Relaxed structures: CoPtNi

One point defect at a time was put into CoPtNi: Ni-on-Co antisite; Co-on-Ni antisite. The perfect cell has 27 atoms. Its lattice was held, and the atoms relaxed.

A neutral Ni-on-Co antisite in CoPtNi (P3m1), 27-atom cell, spin-polarized, relaxed in PBE:
{"group": "R3m", "cell": {"a": 7.976, "c": 18.899}, "sites": [["Co", "3a", 0, 0, 0.3383], ["Co", "3a", 0, 0, 0.6715], ["Co", "18c", 0.003, 0.3336, 0.3381], ["Ni", "3a", 0, 0, 0.0049], ["Ni", "9b", 0.2204, 0.4407, 0.7725], ["Ni", "9b", 0.2218, 0.4436, 0.1059], ["Ni", "9b", 0.2222, 0.4444, 0.4395], ["Pt", "9b", 0.1109, 0.5555, 0.5563], ["Pt", "9b", 0.111, 0.5555, 0.2226], ["Pt", "9b", 0.1111, 0.2221, 0.2223]]}

A neutral Co-on-Ni antisite in CoPtNi (P3m1), 27-atom cell, spin-polarized, relaxed in PBE:
{"group": "R3m", "cell": {"a": 7.976, "c": 18.899}, "sites": [["Co", "3a", 0, 0, 0.9931], ["Co", "9b", 0.1097, 0.2195, 0.8937], ["Co", "9b", 0.1098, 0.5549, 0.2269], ["Co", "9b", 0.1111, 0.2222, 0.2274], ["Ni", "3a", 0, 0, 0.3283], ["Ni", "3a", 0, 0, 0.6611], ["Ni", "18c", 0.0025, 0.3348, 0.6616], ["Pt", "9b", 0.222, 0.111, 0.1117], ["Pt", "9b", 0.2222, 0.4444, 0.4445], ["Pt", "9b", 0.2222, 0.1111, 0.445]]}
